Relaxed structures: KTaO3

A uniaxial stress strained KTaO3 along [111]. Positive strain is tensile. The atoms and the rest of the lattice relaxed, so that the only stress is the imposed one.

KTaO3 (Pm-3m), -1.5% uniaxial strain along [111], relaxed in PBE (VASP):
{"group": "R-3m", "cell": {"a": 5.721, "c": 6.873}, "sites": [["K", "3b", 0, 0, 0.5], ["O", "9d", 0, 0.5, 0.5], ["Ta", "3a", 0, 0, 0]]}

KTaO3 (Pm-3m), -3% uniaxial strain along [111], relaxed in PBE (VASP):
{"group": "R-3m", "cell": {"a": 5.746, "c": 6.768}, "sites": [["K", "3b", 0, 0, 0.5], ["O", "9d", 0, 0.5, 0.5], ["Ta", "3a", 0, 0, 0]]}

KTaO3 (Pm-3m), -4.5% uniaxial strain along [111], relaxed in PBE (VASP):
{"group": "R-3m", "cell": {"a": 5.771, "c": 6.664}, "sites": [["K", "3b", 0, 0, 0.5], ["O", "9d", 0, 0.5, 0.5], ["Ta", "3a", 0, 0, 0]]}

KTaO3 (Pm-3m), -4.5% uniaxial strain along [111], other dimensions held, relaxed in PBE (VASP):
{"group": "R-3m", "cell": {"a": 5.697, "c": 6.664}, "sites": [["K", "3b", 0, 0, 0.5], ["O", "9d", 0, 0.5, 0.5], ["Ta", "3a", 0, 0, 0]]}
